Relaxed structures: Ta3MoN2

In Ta3MoN2, every Ta atom was replaced by V, Nb or Ru. Each began in the structure of Ta3MoN2, and the atoms and the lattice relaxed within its symmetry.

Ta3MoN2 (P3m1), relaxed in AM05 (Quantum ESPRESSO):
{"group": "P3m1", "cell": {"a": 3.071, "c": 9.483}, "sites": [["Mo", "1a", 0, 0, 0.8756], ["N", "1b", "1/3", "2/3", 0.5015], ["N", "1b", "1/3", "2/3", 0.9965], ["Ta", "1a", 0, 0, 0.3733], ["Ta", "1c", "2/3", "1/3", 0.1227], ["Ta", "1c", "2/3", "1/3", 0.6304]]}

Ta3MoN2 (P3m1), relaxed in r2SCAN+rVV10 (our DFT code):
{"group": "P3m1", "cell": {"a": 3.06, "c": 9.617}, "sites": [["Mo", "1a", 0, 0, 0.8731], ["N", "1b", "1/3", "2/3", 0.5009], ["N", "1b", "1/3", "2/3", 0.9977], ["Ta", "1a", 0, 0, 0.3711], ["Ta", "1c", "2/3", "1/3", 0.1255], ["Ta", "1c", "2/3", "1/3", 0.6317]]}

Ta3MoN2 (P3m1), relaxed in MS1 (VASP):
{"group": "P3m1", "cell": {"a": 3.076, "c": 9.527}, "sites": [["Mo", "1a", 0, 0, 0.874], ["N", "1b", "1/3", "2/3", 0.501], ["N", "1b", "1/3", "2/3", 0.9977], ["Ta", "1a", 0, 0, 0.3721], ["Ta", "1c", "2/3", "1/3", 0.1245], ["Ta", "1c", "2/3", "1/3", 0.6306]]}

V3MoN2 (P3m1), relaxed in PBEsol (our DFT code):
{"group": "P3m1", "cell": {"a": 2.898, "c": 8.873}, "sites": [["Mo", "1a", 0, 0, 0.8713], ["N", "1b", "1/3", "2/3", 0.0132], ["N", "1b", "1/3", "2/3", 0.4956], ["V", "1a", 0, 0, 0.3755], ["V", "1c", "2/3", "1/3", 0.128], ["V", "1c", "2/3", "1/3", 0.6163]]}

V3MoN2 (P3m1), relaxed in r2SCAN+rVV10 (our DFT code):
{"group": "P3m1", "cell": {"a": 2.893, "c": 8.973}, "sites": [["Mo", "1a", 0, 0, 0.8695], ["N", "1b", "1/3", "2/3", 0.014], ["N", "1b", "1/3", "2/3", 0.4954], ["V", "1a", 0, 0, 0.3737], ["V", "1c", "2/3", "1/3", 0.1309], ["V", "1c", "2/3", "1/3", 0.6166]]}

V3MoN2 (P3m1), relaxed in MS1 (VASP):
{"group": "P3m1", "cell": {"a": 2.91, "c": 8.952}, "sites": [["Mo", "1a", 0, 0, 0.8704], ["N", "1b", "1/3", "2/3", 0.014], ["N", "1b", "1/3", "2/3", 0.4951], ["V", "1a", 0, 0, 0.3718], ["V", "1c", "2/3", "1/3", 0.1311], ["V", "1c", "2/3", "1/3", 0.6176]]}

V3MoN2 (P3m1), relaxed in HSE06 (our DFT code):
{"group": "P3m1", "cell": {"a": 2.894, "c": 8.842}, "sites": [["Mo", "1a", 0, 0, 0.8715], ["N", "1b", "1/3", "2/3", 0.0147], ["N", "1b", "1/3", "2/3", 0.4954], ["V", "1a", 0, 0, 0.3752], ["V", "1c", "2/3", "1/3", 0.1283], ["V", "1c", "2/3", "1/3", 0.615]]}

Nb3MoN2 (P3m1), relaxed in PBEsol (our DFT code):
{"group": "P3m1", "cell": {"a": 3.101, "c": 9.436}, "sites": [["Mo", "1a", 0, 0, 0.8779], ["N", "1b", "1/3", "2/3", 0.5022], ["N", "1b", "1/3", "2/3", 0.9949], ["Nb", "1a", 0, 0, 0.3774], ["Nb", "1c", "2/3", "1/3", 0.1191], ["Nb", "1c", "2/3", "1/3", 0.6283]]}

Nb3MoN2 (P3m1), relaxed in r2SCAN+rVV10 (our DFT code):
{"group": "P3m1", "cell": {"a": 3.106, "c": 9.519}, "sites": [["Mo", "1a", 0, 0, 0.8766], ["N", "1b", "1/3", "2/3", 0.5023], ["N", "1b", "1/3", "2/3", 0.9952], ["Nb", "1a", 0, 0, 0.376], ["Nb", "1c", "2/3", "1/3", 0.1204], ["Nb", "1c", "2/3", "1/3", 0.6295]]}

Nb3MoN2 (P3m1), relaxed in MS1 (VASP):
{"group": "P3m1", "cell": {"a": 3.116, "c": 9.475}, "sites": [["Mo", "1a", 0, 0, 0.8773], ["N", "1b", "1/3", "2/3", 0.5023], ["N", "1b", "1/3", "2/3", 0.9956], ["Nb", "1a", 0, 0, 0.3772], ["Nb", "1c", "2/3", "1/3", 0.1192], ["Nb", "1c", "2/3", "1/3", 0.6284]]}

Nb3MoN2 (P3m1), relaxed in HSE06 (our DFT code):
{"group": "P3m1", "cell": {"a": 3.104, "c": 9.436}, "sites": [["Mo", "1a", 0, 0, 0.8784], ["N", "1b", "1/3", "2/3", 0.5027], ["N", "1b", "1/3", "2/3", 0.9946], ["Nb", "1a", 0, 0, 0.3778], ["Nb", "1c", "2/3", "1/3", 0.1186], ["Nb", "1c", "2/3", "1/3", 0.628]]}

Ru3MoN2 (P3m1), unstable to distortion according to a learned potential, relaxed in PBEsol (our DFT code):
{"group": "P3m1", "cell": {"a": 2.746, "c": 10.152}, "sites": [["Mo", "1a", 0, 0, 0.8623], ["N", "1b", "1/3", "2/3", 0.0032], ["N", "1b", "1/3", "2/3", 0.4956], ["Ru", "1a", 0, 0, 0.3622], ["Ru", "1c", "2/3", "1/3", 0.1405], ["Ru", "1c", "2/3", "1/3", 0.6362]]}

Ru3MoN2 (P3m1), unstable to distortion according to a learned potential, relaxed in AM05 (Quantum ESPRESSO):
{"group": "P3m1", "cell": {"a": 2.742, "c": 10.143}, "sites": [["Mo", "1a", 0, 0, 0.8623], ["N", "1b", "1/3", "2/3", 0.0032], ["N", "1b", "1/3", "2/3", 0.4957], ["Ru", "1a", 0, 0, 0.362], ["Ru", "1c", "2/3", "1/3", 0.1406], ["Ru", "1c", "2/3", "1/3", 0.6361]]}

Ru3MoN2 (P3m1), unstable to distortion according to a learned potential, relaxed in r2SCAN+rVV10 (our DFT code):
{"group": "P3m1", "cell": {"a": 2.755, "c": 10.19}, "sites": [["Mo", "1a", 0, 0, 0.862], ["N", "1b", "1/3", "2/3", 0.0041], ["N", "1b", "1/3", "2/3", 0.4953], ["Ru", "1a", 0, 0, 0.3626], ["Ru", "1c", "2/3", "1/3", 0.1405], ["Ru", "1c", "2/3", "1/3", 0.6356]]}

Ru3MoN2 (P3m1), unstable to distortion according to a learned potential, relaxed in MS1 (VASP):
{"group": "P3m1", "cell": {"a": 2.76, "c": 10.211}, "sites": [["Mo", "1a", 0, 0, 0.8613], ["N", "1b", "1/3", "2/3", 0.0048], ["N", "1b", "1/3", "2/3", 0.4947], ["Ru", "1a", 0, 0, 0.3627], ["Ru", "1c", "2/3", "1/3", 0.1403], ["Ru", "1c", "2/3", "1/3", 0.6362]]}

Ru3MoN2 (P3m1), unstable to distortion according to a learned potential, relaxed in HSE06 (our DFT code):
{"group": "P3m1", "cell": {"a": 2.754, "c": 10.092}, "sites": [["Mo", "1a", 0, 0, 0.8622], ["N", "1b", "1/3", "2/3", 0.0059], ["N", "1b", "1/3", "2/3", 0.4941], ["Ru", "1a", 0, 0, 0.3649], ["Ru", "1c", "2/3", "1/3", 0.1388], ["Ru", "1c", "2/3", "1/3", 0.6341]]}

Ru3MoN2 (P3m1), held on the lattice of Ta3MoN2, relaxed in r2SCAN (our DFT code) (doubtful: a control may not isolate what it is meant to, or may not be quite as described):
{"group": "P3m1", "cell": {"a": 3.068, "c": 9.633}, "sites": [["Mo", "1a", 0, 0, 0.8837], ["N", "1b", "1/3", "2/3", 0.0303], ["N", "1b", "1/3", "2/3", 0.4211], ["Ru", "1a", 0, 0, 0.361], ["Ru", "1c", "2/3", "1/3", 0.1069], ["Ru", "1c", "2/3", "1/3", 0.6969]]}

Ru3MoN2 (P3m1), held on the lattice of Ta3MoN2, relaxed in PBEsol (our DFT code) (doubtful: a control may not isolate what it is meant to, or may not be quite as described):
{"group": "P3m1", "cell": {"a": 3.076, "c": 9.47}, "sites": [["Mo", "1a", 0, 0, 0.8834], ["N", "1b", "1/3", "2/3", 0.0301], ["N", "1b", "1/3", "2/3", 0.4233], ["Ru", "1a", 0, 0, 0.3644], ["Ru", "1c", "2/3", "1/3", 0.1067], ["Ru", "1c", "2/3", "1/3", 0.6921]]}

Ru3MoN2 (P3m1), held on the lattice of Ta3MoN2, relaxed in r2SCAN+rVV10 (our DFT code) (doubtful: a control may not isolate what it is meant to, or may not be quite as described):
{"group": "P3m1", "cell": {"a": 3.061, "c": 9.615}, "sites": [["Mo", "1a", 0, 0, 0.8832], ["N", "1b", "1/3", "2/3", 0.0304], ["N", "1b", "1/3", "2/3", 0.4229], ["Ru", "1a", 0, 0, 0.3617], ["Ru", "1c", "2/3", "1/3", 0.1074], ["Ru", "1c", "2/3", "1/3", 0.6944]]}

Ru3MoN2 (P3m1), held on the lattice of Ta3MoN2, relaxed in MS1 (VASP) (doubtful: a control may not isolate what it is meant to, or may not be quite as described):
{"group": "P3m1", "cell": {"a": 3.076, "c": 9.527}, "sites": [["Mo", "1a", 0, 0, 0.8837], ["N", "1b", "1/3", "2/3", 0.0297], ["N", "1b", "1/3", "2/3", 0.4223], ["Ru", "1a", 0, 0, 0.3597], ["Ru", "1c", "2/3", "1/3", 0.1091], ["Ru", "1c", "2/3", "1/3", 0.6955]]}

Ru3MoN2 (P3m1), held on the lattice of Ta3MoN2, relaxed in HSE06 (our DFT code) (doubtful: a control may not isolate what it is meant to, or may not be quite as described):
{"group": "P3m1", "cell": {"a": 3.08, "c": 9.493}, "sites": [["Mo", "1a", 0, 0, 0.8837], ["N", "1b", "1/3", "2/3", 0.0294], ["N", "1b", "1/3", "2/3", 0.4199], ["Ru", "1a", 0, 0, 0.3648], ["Ru", "1c", "2/3", "1/3", 0.1036], ["Ru", "1c", "2/3", "1/3", 0.6986]]}
